Relaxed structures: WP2

Films of WP2 with (010) faces were cut to different thicknesses. Each has the bulk's composition, and bare surfaces. The in-plane lattice was held at the bulk's, and all atoms relaxed.

WP2 (Cmc21), relaxed in LDA (VASP):
{"group": "Cmc2_1", "cell": {"a": 3.142, "b": 11.1, "c": 4.944}, "sites": [["P", "4a", 0, 0.07, 0.8825], ["P", "4a", 0, 0.2028, 0.2006], ["W", "4a", 0, 0.4069, 0.9999]]}

The (010) surface of WP2 (Cmc21), 5.5 Å film, relaxed in LDA (VASP):
6
Lattice="4.9438 0 0 0 3.1424 0 0 0 17.5019" pbc="T T F"
P 1.344 1.571 6.473
P 3.099 1.571 7.824
W 0.091 0 7.875
W 2.563 0 9.627
P 0.627 1.571 9.677
P 3.815 1.571 11.029

The (010) surface of WP2 (Cmc21), 11.1 Å film, relaxed in LDA (VASP):
12
Lattice="4.9438 0 0 0 3.1424 0 0 0 23.0519" pbc="T T F"
P 1.379 1.571 6.475
W 0.052 0 7.814
P 3.066 1.571 7.913
P 0.592 1.571 9.571
W 2.492 0 9.76
P 3.958 1.571 11.016
P 1.486 0 12.035
W 0.02 1.571 13.292
P 3.064 0 13.481
P 0.594 0 15.139
W 2.524 1.571 15.238
P 3.851 0 16.577

The (010) surface of WP2 (Cmc21), 16.6 Å film, relaxed in LDA (VASP):
18
Lattice="4.9438 0 0 0 3.1424 0 0 0 28.6018" pbc="T T F"
P 1.37 1.571 6.47
W 0.044 0 7.813
P 3.058 1.571 7.908
P 0.584 1.571 9.575
W 2.482 0 9.758
P 3.94 1.571 11.011
P 1.507 0 12.046
W 0.017 1.571 13.263
P 3.07 0 13.53
P 0.598 0 15.072
W 2.489 1.571 15.339
P 3.979 0 16.556
P 1.468 1.571 17.591
W 0.01 0 18.844
P 3.056 1.571 19.027
P 0.587 1.571 20.694
W 2.516 0 20.789
P 3.842 1.571 22.132

The (010) surface of WP2 (Cmc21), 22.2 Å film, relaxed in LDA (VASP):
24
Lattice="4.9438 0 0 0 3.1424 0 0 0 34.1518" pbc="T T F"
P 1.365 1.571 6.472
W 0.039 0 7.812
P 3.054 1.571 7.908
P 0.579 1.571 9.574
W 2.478 0 9.757
P 3.936 1.571 11.011
P 1.502 0 12.044
W 0.013 1.571 13.263
P 3.067 0 13.527
P 0.593 0 15.076
W 2.485 1.571 15.336
P 3.965 0 16.55
P 1.493 1.571 17.601
W 0.013 0 18.815
P 3.065 1.571 19.076
P 0.595 1.571 20.625
W 2.485 0 20.889
P 3.974 1.571 22.107
P 1.464 0 23.141
W 0.006 1.571 24.394
P 3.051 0 24.578
P 0.582 0 26.243
W 2.511 1.571 26.34
P 3.837 0 27.68
